Computed properties of InGaSe2 (P63mc)

The starting structure is that of GaSe (P6_3/mmc), with 1/2 of the Ga replaced by In in one ordered arrangement.

Method
We optimised the atoms and lattice with plane-wave PBE+D3(BJ) in GPAW, keeping the symmetry. We then ran the hybrid HSEsol (VASP) and rSCAN (VASP) on the result. For comparison we relaxed it with the machine-learned potential PET-OMat-S+D3(BJ).

Computing times, on virtual CPUs of a shared server
Method | k-points | One run
PBE+D3(BJ) (GPAW) | 7×7×2 | 74 s on 2 CPUs
rSCAN (VASP) | 7×7×2 | not given
HSEsol (VASP) | 4×4×1 | not given
PET-OMat-S+D3(BJ) | n/a | under 1 s on 1 CPU
One run is the wall time to compute the 8-atom cell from scratch, at fixed geometry with those k-points, plus any analysis of its bands, orbitals and charges, which differs between methods.

Structure
The crystal is hexagonal (P63mc). Its primitive cell in extended XYZ format, in Å:
8
Lattice="3.8904 0 0 -1.9452 3.3692 0 0 0 16.3788" pbc="T T T"
Ga 0 2.246 2.731
Ga 1.945 1.123 10.92
Se 0 2.246 9.783
Se 1.945 1.123 1.594
Se 1.945 1.123 6.708
Se 0 2.246 14.898
In 1.945 1.123 13.536
In 0 2.246 5.346

Properties
Property | Method and value
Band gap (eV) | PBE+D3(BJ) gives 0.43, HSEsol gives 1.12, rSCAN gives 0.81
Formation energy (eV/atom) | PBE+D3(BJ) gives −0.504, PET-OMat-S+D3(BJ) gives −0.498
Volume per atom (Å³) | PBE+D3(BJ) gives 26.84, PET-OMat-S+D3(BJ) gives 26.96
Bulk modulus (GPa) | PBE+D3(BJ) gives 29, PET-OMat-S+D3(BJ) gives 30
Harmonic-mean electron mass (m_e) | PBE+D3(BJ) gives 0.082, rSCAN gives 0.113
Harmonic-mean hole mass (m_e) | PBE+D3(BJ) gives 0.14, rSCAN gives 0.22

In PBE+D3(BJ) the gap is direct; the valence edge is mainly Se p.

Experiment
A sample of this composition has been made, with a cell that fits I4/mcm (quoted by Mobarak et al., 1997).

Stability
At 0 K, PBE+D3(BJ) finds no imaginary vibration at the zone centre.